Relaxed structures: Cd3HgS2Te2

In Cd3HgS2Te2, every Cd atom was replaced by Mg, Mn or Pb. Each began in the structure of Cd3HgS2Te2, and the atoms and the lattice relaxed within its symmetry.

Cd3HgS2Te2 (P3m1), relaxed in OFR2 (VASP):
{"group": "P3m1", "cell": {"a": 4.367, "c": 14.344}, "sites": [["Cd", "1a", 0, 0, 0.7631], ["Cd", "1c", "2/3", "1/3", 0.4879], ["Cd", "1c", "2/3", "1/3", 0.9863], ["Hg", "1a", 0, 0, 0.2636], ["S", "1a", 0, 0, 0.4415], ["S", "1a", 0, 0, 0.9396], ["Te", "1c", "2/3", "1/3", 0.1834], ["Te", "1c", "2/3", "1/3", 0.6847]]}

Cd3HgS2Te2 (P3m1), relaxed in B1WC (VASP):
{"group": "P3m1", "cell": {"a": 4.347, "c": 14.263}, "sites": [["Cd", "1a", 0, 0, 0.7633], ["Cd", "1c", "2/3", "1/3", 0.4875], ["Cd", "1c", "2/3", "1/3", 0.9868], ["Hg", "1a", 0, 0, 0.2632], ["S", "1a", 0, 0, 0.4408], ["S", "1a", 0, 0, 0.9398], ["Te", "1c", "2/3", "1/3", 0.184], ["Te", "1c", "2/3", "1/3", 0.6846]]}

Mg3HgS2Te2 (P3m1), relaxed in OFR2 (VASP):
{"group": "P3m1", "cell": {"a": 4.28, "c": 13.975}, "sites": [["Hg", "1a", 0, 0, 0.2664], ["Mg", "1a", 0, 0, 0.765], ["Mg", "1c", "2/3", "1/3", 0.4869], ["Mg", "1c", "2/3", "1/3", 0.9785], ["S", "1a", 0, 0, 0.449], ["S", "1a", 0, 0, 0.939], ["Te", "1c", "2/3", "1/3", 0.1785], ["Te", "1c", "2/3", "1/3", 0.6866]]}

Mn3HgS2Te2 (P3m1), spin-polarized, not the ground state, relaxed in r2SCAN (our DFT code):
{"group": "P3m1", "cell": {"a": 4.276, "c": 13.995}, "sites": [["Hg", "1a", 0, 0, 0.2668], ["Mn", "1a", 0, 0, 0.7662], ["Mn", "1c", "2/3", "1/3", 0.4877], ["Mn", "1c", "2/3", "1/3", 0.9785], ["S", "1a", 0, 0, 0.4492], ["S", "1a", 0, 0, 0.9393], ["Te", "1c", "2/3", "1/3", 0.1756], ["Te", "1c", "2/3", "1/3", 0.6867]]}

Mn3HgS2Te2 (P3m1), spin-polarized, not the ground state, relaxed in HSE06 (our DFT code):
{"group": "P3m1", "cell": {"a": 4.305, "c": 14.031}, "sites": [["Hg", "1a", 0, 0, 0.2655], ["Mn", "1a", 0, 0, 0.7654], ["Mn", "1c", "2/3", "1/3", 0.487], ["Mn", "1c", "2/3", "1/3", 0.9797], ["S", "1a", 0, 0, 0.4476], ["S", "1a", 0, 0, 0.9395], ["Te", "1c", "2/3", "1/3", 0.1785], ["Te", "1c", "2/3", "1/3", 0.6868]]}

Pb3HgS2Te2 (P3m1), unstable to distortion according to a learned potential, relaxed in PBEsol (our DFT code):
{"group": "P3m1", "cell": {"a": 4.876, "c": 13.862}, "sites": [["Hg", "1a", 0, 0, 0.2578], ["Pb", "1a", 0, 0, 0.7634], ["Pb", "1c", "2/3", "1/3", 0.455], ["Pb", "1c", "2/3", "1/3", 0.983], ["S", "1a", 0, 0, 0.4428], ["S", "1a", 0, 0, 0.9678], ["Te", "1c", "2/3", "1/3", 0.2041], ["Te", "1c", "2/3", "1/3", 0.676]]}

Pb3HgS2Te2 (P3m1), unstable to distortion according to a learned potential, relaxed in OFR2 (VASP):
{"group": "P3m1", "cell": {"a": 4.883, "c": 13.81}, "sites": [["Hg", "1a", 0, 0, 0.2573], ["Pb", "1a", 0, 0, 0.7636], ["Pb", "1c", "2/3", "1/3", 0.4551], ["Pb", "1c", "2/3", "1/3", 0.9813], ["S", "1a", 0, 0, 0.4443], ["S", "1a", 0, 0, 0.9695], ["Te", "1c", "2/3", "1/3", 0.2026], ["Te", "1c", "2/3", "1/3", 0.6763]]}

Pb3HgS2Te2 (P3m1), unstable to distortion according to a learned potential, relaxed in B1WC (VASP):
{"group": "P3m1", "cell": {"a": 4.861, "c": 13.818}, "sites": [["Hg", "1a", 0, 0, 0.2582], ["Pb", "1a", 0, 0, 0.7635], ["Pb", "1c", "2/3", "1/3", 0.4554], ["Pb", "1c", "2/3", "1/3", 0.9826], ["S", "1a", 0, 0, 0.4426], ["S", "1a", 0, 0, 0.9687], ["Te", "1c", "2/3", "1/3", 0.2034], ["Te", "1c", "2/3", "1/3", 0.6756]]}

Pb3HgS2Te2 (P3m1), unstable to distortion according to a learned potential, relaxed in HSE06 (our DFT code):
{"group": "P3m1", "cell": {"a": 4.849, "c": 14.816}, "sites": [["Hg", "1a", 0, 0, 0.2649], ["Pb", "1a", 0, 0, 0.7589], ["Pb", "1c", "2/3", "1/3", 0.4593], ["Pb", "1c", "2/3", "1/3", 0.9966], ["S", "1a", 0, 0, 0.4373], ["S", "1a", 0, 0, 0.9551], ["Te", "1c", "2/3", "1/3", 0.2096], ["Te", "1c", "2/3", "1/3", 0.6685]]}

Pb3HgS2Te2 (P3m1), unstable to distortion according to a learned potential, relaxed in LDA (CP2K):
{"group": "P3m1", "cell": {"a": 4.815, "c": 13.542}, "sites": [["Hg", "1a", 0, 0, 0.256], ["Pb", "1a", 0, 0, 0.7652], ["Pb", "1c", "2/3", "1/3", 0.456], ["Pb", "1c", "2/3", "1/3", 0.979], ["S", "1a", 0, 0, 0.4446], ["S", "1a", 0, 0, 0.9719], ["Te", "1c", "2/3", "1/3", 0.2002], ["Te", "1c", "2/3", "1/3", 0.6771]]}

Pb3HgS2Te2 (P3m1), held on the lattice of Cd3HgS2Te2, relaxed in r2SCAN (our DFT code):
{"group": "P3m1", "cell": {"a": 4.397, "c": 14.43}, "sites": [["Hg", "1a", 0, 0, 0.2412], ["Pb", "1a", 0, 0, 0.7932], ["Pb", "1c", "2/3", "1/3", 0.4718], ["Pb", "1c", "2/3", "1/3", 0.9602], ["S", "1a", 0, 0, 0.0105], ["S", "1a", 0, 0, 0.4163], ["Te", "1c", "2/3", "1/3", 0.1763], ["Te", "1c", "2/3", "1/3", 0.6806]]}

Pb3HgS2Te2 (P3m1), held on the lattice of Cd3HgS2Te2, relaxed in PBEsol (our DFT code):
{"group": "P3m1", "cell": {"a": 4.352, "c": 14.311}, "sites": [["Hg", "1a", 0, 0, 0.2424], ["Pb", "1a", 0, 0, 0.7949], ["Pb", "1c", "2/3", "1/3", 0.473], ["Pb", "1c", "2/3", "1/3", 0.9556], ["S", "1a", 0, 0, 0.0143], ["S", "1a", 0, 0, 0.4162], ["Te", "1c", "2/3", "1/3", 0.173], ["Te", "1c", "2/3", "1/3", 0.6806]]}

Pb3HgS2Te2 (P3m1), held on the lattice of Cd3HgS2Te2, relaxed in OFR2 (VASP):
{"group": "P3m1", "cell": {"a": 4.367, "c": 14.35}, "sites": [["Hg", "1a", 0, 0, 0.2413], ["Pb", "1a", 0, 0, 0.7943], ["Pb", "1c", "2/3", "1/3", 0.4733], ["Pb", "1c", "2/3", "1/3", 0.9573], ["S", "1a", 0, 0, 0.0122], ["S", "1a", 0, 0, 0.4167], ["Te", "1c", "2/3", "1/3", 0.1738], ["Te", "1c", "2/3", "1/3", 0.6811]]}

Pb3HgS2Te2 (P3m1), held on the lattice of Cd3HgS2Te2, relaxed in HSE06 (our DFT code):
{"group": "P3m1", "cell": {"a": 4.402, "c": 14.424}, "sites": [["Hg", "1a", 0, 0, 0.2401], ["Pb", "1a", 0, 0, 0.7934], ["Pb", "1c", "2/3", "1/3", 0.4717], ["Pb", "1c", "2/3", "1/3", 0.9623], ["S", "1a", 0, 0, 0.0095], ["S", "1a", 0, 0, 0.4154], ["Te", "1c", "2/3", "1/3", 0.1759], ["Te", "1c", "2/3", "1/3", 0.6816]]}
